Relaxed structures: CeMn2Ge2

Films of CeMn2Ge2 with (100) faces were cut to different thicknesses. Each has the bulk's composition, and bare surfaces. Indices refer to the conventional cell of the ordered crystal (I4/mmm). The in-plane lattice was held at the bulk's, and all atoms relaxed.

CeMn2Ge2 (I4/mmm), spin-polarized, relaxed in PBEsol:
{"group": "I4/mmm", "cell": {"a": 3.936, "c": 10.672}, "sites": [["Ce", "2a", 0, 0, 0], ["Ge", "4e", 0, 0, 0.3784], ["Mn", "4d", 0, 0.5, 0.25]]}

The (100) surface of CeMn2Ge2 (I4/mmm), 3.9 Å film, spin-polarized, relaxed in PBEsol (doubtful):
10
Lattice="10.6725 0 0 0 3.9356 0 0 0 14.9678" pbc="T T F"
Ge 1.368 1.968 6.174
Ge 9.304 1.968 6.174
Mn 2.625 0 6.679
Mn 8.048 0 6.679
Ce 5.336 1.968 7.001
Ce 0 0 7.967
Mn 2.711 1.968 8.288
Mn 7.961 1.968 8.288
Ge 3.968 0 8.794
Ge 6.705 0 8.794

The (100) surface of CeMn2Ge2 (I4/mmm), 7.9 Å film, spin-polarized, relaxed in PBEsol (doubtful):
20
Lattice="10.6725 0 0 0 3.9356 0 0 0 18.9032" pbc="T T F"
Ge 1.405 1.968 6.363
Ge 9.268 1.968 6.363
Mn 2.699 0 6.729
Mn 7.974 0 6.729
Ce 5.336 1.968 6.662
Ce 0 0 8.203
Mn 2.749 1.968 8.463
Mn 7.923 1.968 8.463
Ge 4.107 0 8.648
Ge 6.565 0 8.648
Ge 1.229 1.968 10.256
Ge 9.443 1.968 10.256
Mn 2.587 0 10.441
Mn 8.085 0 10.441
Ce 5.336 1.968 10.7
Ce 0 0 12.241
Mn 2.638 1.968 12.174
Mn 8.035 1.968 12.174
Ge 3.932 0 12.541
Ge 6.741 0 12.541
